InCu5Sn2 (Pmm2)

InCu5Sn2 was modelled from AgCu5Sn2 (Pmm2; itself made from Cu3Sn by substitution) by replacing Ag by In.

How was it computed?
r2SCAN: meta-GGA DFT (VASP), gave the structure
HSE06: hybrid DFT (VASP), at the r2SCAN geometry
PBEsol: plane-wave DFT (VASP), relaxed for itself
SevenNet-l3i5: machine-learned potential, relaxed for itself

Computing times, on virtual CPUs of a shared AMD EPYC server
Method | k-points | One run
r2SCAN (VASP) | 8×6×8 | not given
r2SCAN (GPAW) | 8×6×8 | 3.6 min on 8 CPUs
PBEsol (VASP) | 8×6×8 | not given
TPSS (VASP) | 8×6×8 | not given
mBEEF (VASP) | 8×6×8 | not given
HSE06 (VASP) | 8×6×8 | not given
HSE12s (VASP) | 8×6×8 | not given
SevenNet-l3i5 | n/a | under 1 s on 1 CPU
One run is the wall time to compute the 8-atom cell from scratch, at fixed geometry with those k-points, plus any analysis of its bands, orbitals and charges, which differs between methods. HSE06 (VASP) takes its exact exchange from every second k-point along each axis.

A machine-learned potential finds that this structure, once disturbed, distorts and gains at least 20 meV per atom. HSE06 tends to make a metal's bands too wide and its moments too large, so a GGA is often nearer to measurement. The density of states is a broadened average over interpolated bands, and can be 20% or more from the value at the Fermi level itself.

Where are the atoms?
Orthorhombic, Pmm2 (No. 25), with a = 4.231 Å, b = 6.221 Å, c = 4.935 Å
Cu 2g (0, 0.296, 0.134), 2h (1/2, 0.295, 0.850), 1b (0, 1/2, 0.681)
In 1c (1/2, 0, 0.273)
Sn 1d (1/2, 1/2, 0.354), 1a (0, 0, 0.724)

What does the calculation predict?
Property | r2SCAN | HSE06 | PBEsol | SevenNet-l3i5
Formation energy (eV/atom) | 0.106 | n/a | 0.058 | 0.050
Volume per atom (Å³) | 16.23 | n/a | 15.89 | 16.58
Density of states at E_F (states/eV per atom) | 0.28 | 0.22 | 0.29 | n/a

It has no band gap in r2SCAN. It has none in HSE06 or HSE12s either.

What is known of its stability?
At 0 K, SevenNet-l3i5 finds it unstable against strain. In r2SCAN it is unstable against its elements.